Relaxed structures: AgPd2Sn

In AgPd2Sn, every Pd atom was replaced by Co, Ni or Au. Each began in the structure of AgPd2Sn, and the atoms and the lattice relaxed within its symmetry.

AgPd2Sn (F-43m), unstable to distortion according to a learned potential, relaxed in RPBE (GPAW):
{"group": "F-43m", "cell": {"a": 6.581}, "sites": [["Ag", "4c", 0.25, 0.25, 0.25], ["Pd", "4b", 0, 0, 0.5], ["Pd", "4d", 0.25, 0.25, 0.75], ["Sn", "4a", 0, 0, 0]]}

AgPd2Sn (F-43m), unstable to distortion according to a learned potential, relaxed in SCAN (VASP):
{"group": "F-43m", "cell": {"a": 6.43}, "sites": [["Ag", "4c", 0.25, 0.25, 0.25], ["Pd", "4b", 0, 0, 0.5], ["Pd", "4d", 0.25, 0.25, 0.75], ["Sn", "4a", 0, 0, 0]]}

AgCo2Sn (F-43m), spin-polarized, unstable to distortion according to a learned potential, relaxed in PBE (VASP):
{"group": "F-43m", "cell": {"a": 6.248}, "sites": [["Ag", "4c", 0.25, 0.25, 0.25], ["Co", "4b", 0, 0, 0.5], ["Co", "4d", 0.25, 0.25, 0.75], ["Sn", "4a", 0, 0, 0]]}

AgCo2Sn (F-43m), spin-polarized, unstable to distortion according to a learned potential, relaxed in RPBE (GPAW):
{"group": "F-43m", "cell": {"a": 6.31}, "sites": [["Ag", "4c", 0.25, 0.25, 0.25], ["Co", "4b", 0, 0, 0.5], ["Co", "4d", 0.25, 0.25, 0.75], ["Sn", "4a", 0, 0, 0]]}

AgCo2Sn (F-43m), spin-polarized, unstable to distortion according to a learned potential, relaxed in SCAN (VASP):
{"group": "F-43m", "cell": {"a": 6.222}, "sites": [["Ag", "4c", 0.25, 0.25, 0.25], ["Co", "4b", 0, 0, 0.5], ["Co", "4d", 0.25, 0.25, 0.75], ["Sn", "4a", 0, 0, 0]]}

AgNi2Sn (F-43m), unstable to distortion according to a learned potential, relaxed in RPBE (GPAW):
{"group": "F-43m", "cell": {"a": 6.283}, "sites": [["Ag", "4c", 0.25, 0.25, 0.25], ["Ni", "4b", 0, 0, 0.5], ["Ni", "4d", 0.25, 0.25, 0.75], ["Sn", "4a", 0, 0, 0]]}

AgNi2Sn (F-43m), unstable to distortion according to a learned potential, relaxed in SCAN (VASP):
{"group": "F-43m", "cell": {"a": 6.13}, "sites": [["Ag", "4c", 0.25, 0.25, 0.25], ["Ni", "4b", 0, 0, 0.5], ["Ni", "4d", 0.25, 0.25, 0.75], ["Sn", "4a", 0, 0, 0]]}

AgAu2Sn (F-43m), unstable to distortion according to a learned potential, relaxed in RPBE (GPAW):
{"group": "F-43m", "cell": {"a": 6.894}, "sites": [["Ag", "4c", 0.25, 0.25, 0.25], ["Au", "4b", 0, 0, 0.5], ["Au", "4d", 0.25, 0.25, 0.75], ["Sn", "4a", 0, 0, 0]]}

AgAu2Sn (F-43m), unstable to distortion according to a learned potential, relaxed in SCAN (VASP):
{"group": "F-43m", "cell": {"a": 6.687}, "sites": [["Ag", "4c", 0.25, 0.25, 0.25], ["Au", "4b", 0, 0, 0.5], ["Au", "4d", 0.25, 0.25, 0.75], ["Sn", "4a", 0, 0, 0]]}

AgAu2Sn (F-43m), held on the lattice of AgPd2Sn, relaxed in PBE (VASP):
{"group": "F-43m", "cell": {"a": 6.519}, "sites": [["Ag", "4c", 0.25, 0.25, 0.25], ["Au", "4b", 0, 0, 0.5], ["Au", "4d", 0.25, 0.25, 0.75], ["Sn", "4a", 0, 0, 0]]}

AgAu2Sn (F-43m), held on the lattice of AgPd2Sn, relaxed in RPBE (GPAW):
{"group": "F-43m", "cell": {"a": 6.581}, "sites": [["Ag", "4c", 0.25, 0.25, 0.25], ["Au", "4b", 0, 0, 0.5], ["Au", "4d", 0.25, 0.25, 0.75], ["Sn", "4a", 0, 0, 0]]}

AgAu2Sn (F-43m), held on the lattice of AgPd2Sn, relaxed in SCAN (VASP):
{"group": "F-43m", "cell": {"a": 6.43}, "sites": [["Ag", "4c", 0.25, 0.25, 0.25], ["Au", "4b", 0, 0, 0.5], ["Au", "4d", 0.25, 0.25, 0.75], ["Sn", "4a", 0, 0, 0]]}
